NiPd7Cu4Sn4 (P-43m)

This crystal was modelled from Ni2CuSn (Fm-3m) by replacing 87.5% of the Ni by Pd in an ordered pattern.

Method
We optimised the atoms and lattice with plane-wave r2SCAN in VASP, keeping the symmetry. For comparison we relaxed it with the machine-learned potential MACE-MPA-0.

Computing times, on virtual CPUs of a shared Intel Xeon server
Method | k-points | One run
r2SCAN (VASP) | 5×5×5 | not given
r2SCAN (GPAW) | 5×5×5 | 26 min on 8 CPUs
SCAN+rVV10 (VASP) | 5×5×5 | not given
MACE-MPA-0 | n/a | 1.5 s on 1 CPU
One run is the wall time to compute the 16-atom cell from scratch, at fixed geometry with those k-points, plus any analysis of its bands, orbitals and charges, which differs between methods.

A machine-learned potential finds that this structure, once disturbed, distorts and gains at least 10 meV per atom. The properties listed below are for a state with no moment on Ni. The density of states is a broadened average over interpolated bands, and can be 20% or more from the value at the Fermi level itself.

Structure
data_NiPd7Cu4Sn4
_symmetry_space_group_name_H-M 'P-43m'
_symmetry_Int_Tables_number 215
_cell_length_a 6.237
_cell_length_b 6.237
_cell_length_c 6.237
_cell_angle_alpha 90
_cell_angle_beta 90
_cell_angle_gamma 90
loop_
_atom_site_label
_atom_site_fract_x
_atom_site_fract_y
_atom_site_fract_z
Pd1 0 0 0.5
Pd2 0.5 0.5 0.5
Pd3 0 0.5 0.5
Ni1 0 0 0
Cu1 0.2442 0.2442 0.2442
Sn1 0.2446 0.2446 0.7554

Stability
At 0 K, MACE-MPA-0 finds a vibration that is very soft or unstable.

Properties
Property | Method and value
Formation energy (eV/atom) | r2SCAN gives −0.339, MACE-MPA-0 gives −0.359
Volume per atom (Å³) | r2SCAN gives 15.16, MACE-MPA-0 gives 15.49
Density of states within 0.4 eV of E_F (states/eV per atom) | r2SCAN gives 0.42

It has no band gap in r2SCAN.